Relaxed structures: MnFeCr4S8

In MnFeCr4S8, every Mn atom was replaced by Co, Ni, Zn or Cd. Each began in the structure of MnFeCr4S8, and the atoms and the lattice relaxed within its symmetry.

CoFeCr4S8 (F-43m), spin-polarized, not the ground state, relaxed in PBEsol (VASP) (doubtful):
{"group": "F-43m", "cell": {"a": 9.622}, "sites": [["Co", "4b", 0, 0, 0.5], ["Cr", "16e", 0.1292, 0.1292, 0.8708], ["Fe", "4c", 0.25, 0.25, 0.25], ["S", "16e", 0.1175, 0.1175, 0.1175], ["S", "16e", 0.1281, 0.1281, 0.6281]]}

NiFeCr4S8 (F-43m), spin-polarized, not the ground state, relaxed in PBEsol (VASP):
{"group": "F-43m", "cell": {"a": 9.594}, "sites": [["Cr", "16e", 0.1305, 0.1305, 0.8695], ["Fe", "4c", 0.25, 0.25, 0.25], ["Ni", "4b", 0, 0, 0.5], ["S", "16e", 0.1181, 0.1181, 0.1181], ["S", "16e", 0.1282, 0.1282, 0.6282]]}

CdFeCr4S8 (F-43m), spin-polarized, not the ground state, relaxed in PBEsol (VASP):
{"group": "F-43m", "cell": {"a": 10.004}, "sites": [["Cd", "4b", 0, 0, 0.5], ["Cr", "16e", 0.1246, 0.1246, 0.8754], ["Fe", "4c", 0.25, 0.25, 0.25], ["S", "16e", 0.1165, 0.1165, 0.1165], ["S", "16e", 0.1409, 0.1409, 0.6409]]}
